Pt4Ni3PdSi4 (I-42m)

This crystal was built from PtNiSi (P4/nmm) by replacing 25% of the Ni by Pd in an ordered pattern.

r2SCAN: meta-GGA DFT (our DFT code), gave the structure
PBEsol: plane-wave DFT (our DFT code), relaxed for itself
PET-OMat-S: machine-learned potential, relaxed for itself

Computing times, on virtual CPUs of a shared AMD EPYC server
Method | k-points | One run
r2SCAN (our DFT code) | 7×7×7 | 93 s on 1 CPU
PBEsol (our DFT code) | 7×7×7 | 58 s on 1 CPU
mBEEF (VASP) | 7×7×7 | not given
PET-OMat-S | n/a | under 1 s on 1 CPU
One run is the wall time to compute the 12-atom cell from scratch, at fixed geometry with those k-points, plus any analysis of its bands, orbitals and charges, which differs between methods.

The properties listed below are for a state with no moment on Ni. The density of states is a broadened average over interpolated bands, and can be 20% or more from the value at the Fermi level itself.

The crystal is tetragonal (I-42m). Its primitive cell in extended XYZ format, in Å:
12
Lattice="-3.6031 3.6031 0 -3.6031 -3.6031 0 3.6031 0 6.0708" pbc="T T T"
Si 1.728 0 4.568
Si -1.728 0 4.568
Si -3.603 -1.728 1.503
Si -3.603 1.728 1.503
Pd 0 0 0
Ni -3.603 0 0
Ni -1.802 -1.802 0
Ni -1.802 1.802 0
Pt -5.37 0 2.228
Pt -1.836 0 2.228
Pt 0 1.767 3.843
Pt 0 -1.767 3.843

At 0 K, r2SCAN finds no imaginary vibration at the zone centre. Its r2SCAN energy of mixing from PtNiSi and PtPdSi in the P4/nmm structure is +14 meV/atom.

Property | r2SCAN | PBEsol | PET-OMat-S
Formation energy (eV/atom) | −0.630 | −0.678 | −0.625
Volume per atom (Å³) | 13.14 | 13.00 | 13.39
Bulk modulus (GPa) | n/a | 229 | 202
Density of states within 0.4 eV of E_F (states/eV per atom) | 0.16 | 0.18 | n/a
Shear modulus (GPa) | n/a | 68 | 52
Debye temperature from elasticity (K) | n/a | 333 | 293

It has no band gap in r2SCAN.